Orthorhombic HfV2MoO10 from first principles

The starting structure is that of TaVO5 (Pnma), with Ta replaced by equal parts of Hf and Mo in one ordered arrangement.

Method
Structure relaxed by r2SCAN in our DFT code.

Computing times, on virtual CPUs of a shared AMD EPYC server
Method | k-points | One run
r2SCAN (our DFT code) | 4×3×2 | 56 s on 2 CPUs
r2SCAN (VASP) | 4×3×2 | not given
r2SCAN (our DFT code, second run) | 4×3×2 | 34 s on 2 CPUs
TASK (VASP) | 4×3×2 | not given
HSE06 (our DFT code) | 3×2×1 | 70 s on 2 CPUs
r2SCAN0 (our DFT code) | 3×2×1 | 1.7 min on 2 CPUs
HSE06 (VASP) | 2×2×1 | not given
One run is the wall time to compute the 28-atom cell from scratch, at fixed geometry with those k-points, plus any analysis of its bands, orbitals and charges, which differs between methods. Semilocal runs correct the energies, forces and stresses of HSE06 (our DFT code) and r2SCAN0 (our DFT code) for a coarse k-mesh, and a single run's time leaves them out.

Structure
data_HfV2MoO10
_symmetry_space_group_name_H-M 'Pmn21'
_symmetry_Int_Tables_number 31
_cell_length_a 5.591
_cell_length_b 11.954
_cell_length_c 7.031
_cell_angle_alpha 90
_cell_angle_beta 90
_cell_angle_gamma 90
loop_
_atom_site_label
_atom_site_fract_x
_atom_site_fract_y
_atom_site_fract_z
O1 0 0.834 0.175
O2 0 0.3171 0.3219
O3 0 0.0505 0.0353
O4 0 0.539 0.4699
O5 0.2407 0.245 0.0156
O6 0.2563 0.6286 0.1545
O7 0.2512 0.123 0.3428
V1 0 0.9064 0.9678
V2 0 0.4007 0.5235
Mo1 0 0.1908 0.15
Hf1 0 0.689 0.3306

Hf has 6 O at 2.03 to 2.10 Å; V has 4 O at 1.68 to 1.79 Å; Mo has 6 O at 1.77 to 2.11 Å.

Properties
Method | Formation energy (eV/atom)
r2SCAN | −2.654

Stability
At 0 K, PBEsol in our DFT code finds it unstable, with imaginary vibration at the zone centre (down to 38i cm⁻¹).